TaNb3N4 (C2/m)

The starting structure is that of NbN (Fm-3m), with 1/4 of the Nb replaced by Ta in one ordered arrangement.

How was it computed?
PBEsol: plane-wave DFT (VASP), gave the structure
MACE-MPA-0: machine-learned potential, relaxed for itself

Computing times, on virtual CPUs of a shared server
Method | k-points | One run
PBEsol (VASP) | 13×13×7 | 2.9 min on 6 CPUs
MACE-MPA-0 | n/a | under 1 s on 1 CPU
One run is the wall time to compute the 8-atom cell from scratch, at fixed geometry with those k-points, plus any analysis of its bands, orbitals and charges, which differs between methods.

A machine-learned potential finds that this structure, once disturbed, distorts and gains at least 23 meV per atom. The density of states is a broadened average over interpolated bands, and can be 20% or more from the value at the Fermi level itself.

Where are the atoms?
The crystal is monoclinic (C2/m). Its primitive cell in POSCAR format:
TaNb3N4
1.0
5.1336 -1.5427 0.0124
5.1336 1.5427 0.0124
-0.9205 0 5.3161
N Nb Ta
4 3 1
Direct
0.1215 0.1215 0.3558
0.6266 0.6266 0.8877
0.3734 0.3734 0.1123
0.8785 0.8785 0.6442
0.2405 0.2405 0.7278
0.7595 0.7595 0.2722
0.5 0.5 0.5
0 0 0

What is known of its stability?
At 0 K, MACE-MPA-0 finds a vibration that is very soft or unstable.

What does the calculation predict?
Method | Formation energy (eV/atom) | Volume per atom (Å³) | Bulk modulus (GPa) | Density of states at E_F (states/eV per atom)
PBEsol | −1.195 | 10.53 | n/a | 0.43
MACE-MPA-0 | −0.962 | 11.17 | 274 | n/a

It has no band gap in PBEsol, and the states at the Fermi level are mainly Nb d.